Relaxed structures: Al5PAs4

In Al5PAs4, one Al atom in 15 (site 1 of 5) was replaced by Cd or In. All runs used one cell of 30 atoms, in which the atoms and the lattice relaxed.

Cd substituting for Al (site 1 of 5) in Al5PAs4 (R3m), 1 in 15, relaxed in r2SCAN (VASP):
30
Lattice="-0.0002 -6.9119 -0.0002 -5.986 3.4558 -0.0002 1.9948 1.1517 -16.425" pbc="T T T"
Cd -3.991 -2.304 -16.376
Al -0.001 -2.304 -16.399
Al -1.996 1.151 -16.399
As -0.001 -2.303 -13.931
As -1.995 1.151 -13.931
As -3.992 -2.305 -13.79
Al -0.004 -4.605 -13.06
Al -1.994 -1.151 -13.059
Al -3.99 2.299 -13.06
As -0.013 -4.599 -10.597
As -1.985 -1.146 -10.597
As -3.989 2.288 -10.597
Al -2.003 -3.452 -9.764
Al -3.991 -0.008 -9.764
Al 0.007 0.004 -9.776
P -1.999 -3.454 -7.386
P -3.991 -0.004 -7.386
P 0.003 0.002 -7.403
Al -3.997 -2.307 -6.656
Al 0 -2.298 -6.664
Al -1.99 1.149 -6.664
As -4.007 -2.314 -4.197
As 0 -2.286 -4.203
As -1.98 1.142 -4.203
Al -0.002 -4.584 -3.359
Al -2.016 -1.164 -3.359
Al -3.971 2.291 -3.359
As 0 -4.487 -0.919
As -2.099 -1.212 -0.92
As -3.886 2.243 -0.919

Cd substituting for Al (site 1 of 5) in Al5PAs4 (R3m), 1 in 15, relaxed in PBEsol (VASP):
30
Lattice="-0.0004 -6.9129 -0.0003 -5.987 3.4561 -0.0003 1.9948 1.1517 -16.4233" pbc="T T T"
Cd -3.992 -2.305 -16.379
Al -0.002 -2.304 -16.4
Al -1.997 1.151 -16.4
As -0.001 -2.304 -13.931
As -1.995 1.151 -13.931
As -3.993 -2.305 -13.805
Al -0.004 -4.606 -13.06
Al -1.995 -1.152 -13.059
Al -3.991 2.3 -13.06
As -0.013 -4.599 -10.595
As -1.985 -1.146 -10.594
As -3.99 2.288 -10.595
Al -2.004 -3.452 -9.76
Al -3.992 -0.01 -9.76
Al 0.008 0.004 -9.772
P -2 -3.455 -7.382
P -3.992 -0.005 -7.382
P 0.003 0.002 -7.399
Al -3.998 -2.308 -6.657
Al -0.001 -2.299 -6.667
Al -1.991 1.148 -6.667
As -4.009 -2.315 -4.197
As -0.001 -2.286 -4.205
As -1.98 1.142 -4.205
Al -0.002 -4.584 -3.357
Al -2.017 -1.164 -3.357
Al -3.971 2.29 -3.357
As 0 -4.502 -0.914
As -2.086 -1.204 -0.914
As -3.899 2.251 -0.914

In substituting for Al (site 1 of 5) in Al5PAs4 (R3m), 1 in 15, relaxed in r2SCAN (VASP):
30
Lattice="0 -6.9333 -0.0001 -6.0044 3.4667 -0.0001 2.0012 1.1554 -16.3501" pbc="T T T"
In -4.003 -2.311 -16.341
As 0 -2.311 -13.879
As -2.001 1.155 -13.879
As -4.004 -2.312 -13.731
Al -0.019 -4.611 -13.011
Al -1.984 -1.146 -13.011
Al -4.002 2.289 -13.011
As -0.009 -4.616 -10.554
As -1.994 -1.151 -10.554
As -4.002 2.3 -10.554
Al -2.006 -3.464 -9.723
Al -4.003 -0.005 -9.723
Al 0.004 0.002 -9.732
P 0.002 0.001 -7.361
P -2.004 -3.465 -7.349
P -4.003 -0.003 -7.349
Al -4.008 -2.314 -6.619
Al 0 -2.306 -6.625
Al -1.997 1.153 -6.625
As -4.014 -2.318 -4.161
As 0 -2.298 -4.165
As -1.99 1.149 -4.165
Al -0.001 -4.604 -3.34
Al -2.016 -1.164 -3.34
Al -3.988 2.301 -3.34
As 0 -4.498 -0.892
As -2.108 -1.217 -0.892
As -3.896 2.249 -0.892
Al -2.002 -3.466 0.001
Al -4.003 0 0.001

In substituting for Al (site 1 of 5) in Al5PAs4 (R3m), 1 in 15, relaxed in PBEsol (VASP):
30
Lattice="0 -6.9356 -0.0001 -6.0064 3.4678 -0.0001 2.0018 1.1557 -16.3565" pbc="T T T"
Al 0 -2.312 -16.354
Al -2.002 1.156 -16.354
In -4.004 -2.312 -16.346
As 0 -2.311 -13.884
As -2.002 1.155 -13.884
As -4.005 -2.312 -13.741
Al -0.019 -4.612 -13.015
Al -1.985 -1.146 -13.015
Al -4.004 2.29 -13.015
As -0.009 -4.617 -10.555
As -1.995 -1.152 -10.555
As -4.003 2.301 -10.555
Al -2.007 -3.465 -9.722
Al -4.005 -0.006 -9.722
Al 0.004 0.003 -9.732
P 0.002 0.001 -7.361
P -2.005 -3.466 -7.348
P -4.005 -0.003 -7.348
Al -4.009 -2.315 -6.625
Al 0 -2.307 -6.633
Al -1.998 1.153 -6.633
As -4.016 -2.318 -4.166
As 0 -2.299 -4.171
As -1.991 1.149 -4.171
Al -0.001 -4.606 -3.344
Al -2.016 -1.164 -3.344
Al -3.99 2.302 -3.344
As 0 -4.505 -0.893
As -2.104 -1.215 -0.893
As -3.902 2.252 -0.893
